Ti3Ta3GeSi2 (P-62m)

Ti3Ta3GeSi2 was built from Ti3Nb3GeSi2 (P-62m) by replacing Nb by Ta.

Method
Our DFT code relaxed the cell in r2SCAN, with our DFT code's soft PAW datasets, plane waves to 500 eV, Gaussian smearing of 0.1 eV. A copy was also relaxed with the hybrid HSE06 (our DFT code) and the hybrid HISS+SOC (our DFT code).

Computing times, on virtual CPUs of a shared AMD EPYC server
Method | k-points | One run
r2SCAN (our DFT code) | 5×5×9 | 53 s on 1 CPU
r2SCAN (VASP) | 5×5×9 | not given
r2SCAN+SOC (VASP) | 5×5×9 | not given
HISS+SOC (our DFT code) | 5×5×9 | 3 min on 16 CPUs
HSE06 (our DFT code) | 5×5×9 | 68 s on 4 CPUs
One run is the wall time to compute the 9-atom cell from scratch, at fixed geometry with those k-points, plus any analysis of its bands, orbitals and charges, which differs between methods.

HSE06 tends to make a metal's bands too wide and its moments too large, so a GGA is often nearer to measurement. HISS+SOC tends to make a metal's bands too wide and its moments too large, so a GGA is often nearer to measurement. HISS is a doubly range-separated hybrid on PBE, with exact exchange only at middle range. The density of states is a broadened average over interpolated bands, and can be 20% or more from the value at the Fermi level itself. The k-mesh alone can make changes of about 3% in the density of states, so its trend here is hardly resolved.

Structure
data_Ti3Ta3GeSi2
_symmetry_space_group_name_H-M 'P-62m'
_symmetry_Int_Tables_number 189
_cell_length_a 6.817
_cell_length_b 6.817
_cell_length_c 3.547
_cell_angle_alpha 90
_cell_angle_beta 90
_cell_angle_gamma 120
loop_
_atom_site_label
_atom_site_fract_x
_atom_site_fract_y
_atom_site_fract_z
Si1 0.3333 0.6667 0
Ti1 0 0.7427 0
Ge1 0 0 0.5
Ta1 0 0.4173 0.5

Stability
At 0 K, PBEsol in our DFT code finds no imaginary vibration at the zone centre.

Properties
Property | r2SCAN | HSE06 | HISS+SOC
Formation energy (eV/atom) | −0.615 | −0.667 | n/a
Volume per atom (Å³) | 15.86 | 15.77 | 15.62
Bulk modulus (GPa) | 186 | 192 | n/a
Density of states within 0.4 eV of E_F (states/eV per atom) | 0.74 | 0.55 | 0.51
Shear modulus (GPa) | 96 | 99 | n/a
Debye temperature from elasticity (K) | 419 | 426 | n/a

It has no band gap in r2SCAN, and the states at the Fermi level are mainly Ti d and Ta d. It has none in HISS+SOC or HSE06 either. VdW-DF2 in the program VASP disagrees on the formation energy, giving −0.350 eV/atom.